Relaxed structures: Ba4Sr4Ca5

One point defect at a time was put into Ba4Sr4Ca5: Sr-on-Ca antisite (next to 4 Ba and 8 Ca); Ca-on-Ba antisite. The perfect cell has 26 atoms. Its lattice was held, and the atoms relaxed.

Ba4Sr4Ca5 (P-1), relaxed in r2SCAN:
{"group": "P-1", "cell": {"a": 6.08, "b": 11.175, "c": 11.175, "alpha": 85.76, "beta": 74.21, "gamma": 74.21}, "sites": [["Ba", "2i", 0.1482, 0.6249, 0.0786], ["Ba", "2i", 0.2269, 0.9217, 0.6248], ["Ca", "1a", 0, 0, 0], ["Ca", "2i", 0.3166, 0.221, 0.1456], ["Ca", "2i", 0.4622, 0.8545, 0.2211], ["Sr", "2i", 0.0804, 0.3064, 0.5326], ["Sr", "2i", 0.3868, 0.5328, 0.6937]]}

Ba4Sr4Ca5 (P-1), relaxed in PBEsol:
{"group": "P-1", "cell": {"a": 5.907, "b": 10.869, "c": 10.869, "alpha": 85.76, "beta": 74.23, "gamma": 74.23}, "sites": [["Ba", "2i", 0.1485, 0.6243, 0.0786], ["Ba", "2i", 0.227, 0.9216, 0.6242], ["Ca", "1a", 0, 0, 0], ["Ca", "2i", 0.3159, 0.2231, 0.1455], ["Ca", "2i", 0.4612, 0.8545, 0.2232], ["Sr", "2i", 0.0807, 0.3056, 0.5333], ["Sr", "2i", 0.3862, 0.5335, 0.6945]]}

A neutral Sr-on-Ca antisite (next to 4 Ba and 8 Ca) in Ba4Sr4Ca5 (P-1), 26-atom cell, relaxed in r2SCAN:
{"group": "P-1", "cell": {"a": 11.175, "b": 11.175, "c": 12.161, "alpha": 74.21, "beta": 74.21, "gamma": 85.76}, "sites": [["Ba", "2i", 0.0784, 0.3755, 0.3869], ["Ba", "2i", 0.0788, 0.3793, 0.885], ["Ba", "2i", 0.3758, 0.9218, 0.4257], ["Ba", "2i", 0.3788, 0.9206, 0.9251], ["Ca", "1b", 0, 0, 0.5], ["Ca", "2i", 0.1475, 0.7769, 0.766], ["Ca", "2i", 0.1482, 0.7773, 0.2715], ["Ca", "2i", 0.2228, 0.1484, 0.16], ["Ca", "2i", 0.223, 0.1474, 0.6545], ["Sr", "1a", 0, 0, 0], ["Sr", "2i", 0.3067, 0.5343, 0.0405], ["Sr", "2i", 0.3071, 0.5338, 0.5389], ["Sr", "2i", 0.4644, 0.3061, 0.8071], ["Sr", "2i", 0.4672, 0.3076, 0.3065]]}

A neutral Sr-on-Ca antisite (next to 4 Ba and 8 Ca) in Ba4Sr4Ca5 (P-1), 26-atom cell, relaxed in PBEsol:
{"group": "P-1", "cell": {"a": 10.869, "b": 10.869, "c": 11.815, "alpha": 74.23, "beta": 74.23, "gamma": 85.76}, "sites": [["Ba", "2i", 0.0786, 0.3758, 0.3871], ["Ba", "2i", 0.079, 0.3802, 0.8847], ["Ba", "2i", 0.376, 0.9217, 0.4257], ["Ba", "2i", 0.3799, 0.9204, 0.9248], ["Ca", "1b", 0, 0, 0.5], ["Ca", "2i", 0.1472, 0.7751, 0.7672], ["Ca", "2i", 0.1479, 0.7752, 0.2714], ["Ca", "2i", 0.2245, 0.148, 0.1591], ["Ca", "2i", 0.225, 0.1471, 0.6549], ["Sr", "1a", 0, 0, 0], ["Sr", "2i", 0.306, 0.5345, 0.0408], ["Sr", "2i", 0.3061, 0.5343, 0.5391], ["Sr", "2i", 0.4643, 0.3055, 0.807], ["Sr", "2i", 0.4666, 0.3065, 0.3071]]}

A neutral Ca-on-Ba antisite in Ba4Sr4Ca5 (P-1), 26-atom cell, relaxed in r2SCAN:
26
Lattice="7.6041 7.6041 -3.0402 -7.6041 7.6041 -3.0402 0 0 12.1609" pbc="T T T"
Sr 1.705 8.822 -3.07
Ba -4.155 9.858 -3.041
Ca -0.584 12.396 -3.045
Ba -2.216 3.455 0.014
Sr 1.238 5.902 0.02
Ca 4.844 8.154 -0.001
Ba 2.232 11.713 -0.007
Ca -4.815 7.068 0.077
Sr -1.293 9.32 0.099
Sr -1.786 6.44 3.049
Ca -7.555 7.626 3.046
Ca -4.239 9.836 3.041
Ca -0.615 12.37 3.047
Ca 0.634 2.793 3.105
Ba 4.182 5.304 3.098
Sr 1.759 8.805 3.068
Ca -4.832 7.082 6.003
Sr -1.279 9.334 5.984
Ba -2.256 3.468 6.067
Sr 1.254 5.828 6.059
Ca 4.859 8.203 6.082
Ba 2.27 11.804 6.086
Ca 0.626 2.813 9.056
Ba 4.126 5.304 9.064
Sr -1.712 6.406 9.113
Ca -7.599 7.604 9.113

A neutral Ca-on-Ba antisite in Ba4Sr4Ca5 (P-1), 26-atom cell, relaxed in PBEsol:
26
Lattice="7.3961 7.3961 -2.9536 -7.3961 7.3961 -2.9536 0 0 11.8145" pbc="T T T"
Sr 1.675 8.577 -2.976
Ba -4.039 9.591 -2.951
Ca -0.58 12.047 -2.958
Ba -2.173 3.364 0.011
Sr 1.205 5.72 0.022
Ca 4.687 7.949 -0.001
Ba 2.179 11.404 -0.003
Ca -4.669 6.86 0.062
Sr -1.24 9.074 0.073
Ca 0.62 2.728 3.007
Ba 4.065 5.158 3.003
Sr -1.739 6.256 2.959
Ca -7.349 7.423 2.957
Sr 1.71 8.567 2.978
Ca -4.093 9.583 2.952
Ca -0.601 12.026 2.961
Ca -4.68 6.872 5.844
Sr -1.233 9.088 5.835
Ba -2.204 3.374 5.894
Sr 1.208 5.663 5.887
Ca 4.699 7.983 5.908
Ba 2.209 11.475 5.911
Ca 0.614 2.742 8.805
Ba 4.009 5.152 8.812
Sr -1.674 6.223 8.854
Ca 7.393 7.396 8.856
